Monoclinic Nb3PdO8 from first principles

Nb3PdO8 was derived from V3NiO8 (Cm) by replacing V by Nb, then replacing Ni by Pd.

We optimised the atoms and lattice with plane-wave r2SCAN in our DFT code, keeping the symmetry. For comparison we relaxed it with PBEsol (our DFT code) and the machine-learned potential SevenNet-0.

Computing times, on virtual CPUs of a shared AMD EPYC server
Method | k-points | One run
r2SCAN (our DFT code) | 9×9×5 | 3.4 min on 1 CPU
r2SCAN (VASP) | 9×9×5 | not given
PBEsol (our DFT code) | 9×9×5 | 2.1 min on 1 CPU
r2SCAN+rVV10 (our DFT code) | 9×9×5 | 1.9 min on 1 CPU
HSE06 (our DFT code) | 9×9×5 | 80 s on 12 CPUs
SevenNet-0 | n/a | under 1 s on 1 CPU
One run is the wall time to compute the 12-atom cell from scratch, at fixed geometry with those k-points, plus any analysis of its bands, orbitals and charges, which differs between methods.

An atom moved by 1.0 Å as the cell relaxed, so its bonds may not be those that it was built with. The cell's proportions changed by 28% as it relaxed. A machine-learned potential finds that this structure, once disturbed, distorts and gains at least 7 meV per atom. The density of states is a broadened average over interpolated bands, and can be 20% or more from the value at the Fermi level itself.

The crystal is monoclinic (Cm). Its primitive cell in extended XYZ format, in Å:
12
Lattice="6.3559 -1.9041 0.4593 6.3559 1.9041 0.4593 -1.4488 0 7.4394" pbc="T T T"
O 0.572 0 2.426
O 2.494 0 0.273
O 2.063 0 4.811
O 3.985 0 2.851
O 3.903 0 6.707
O 6.19 0 4.944
O 11.067 0 1.39
O 10.891 0 5.234
Nb 0.304 0 4.13
Nb 4.132 0 0.953
Nb 3.961 0 4.853
Pd 0.448 0 0.315

Formation energy (eV/atom): r2SCAN gives −2.370, PBEsol gives −2.204
Volume per atom (Å³): r2SCAN gives 15.22, PBEsol gives 15.13, SevenNet-0 gives 16.33
Density of states within 0.4 eV of E_F (states/eV per atom): r2SCAN gives 0.22, PBEsol gives 0.23
Highest phonon at Γ (cm⁻¹): PBEsol gives 924, SevenNet-0 gives 917

It has no band gap in r2SCAN. It has none in HSE06 either.

At 0 K, PBEsol finds it unstable against strain.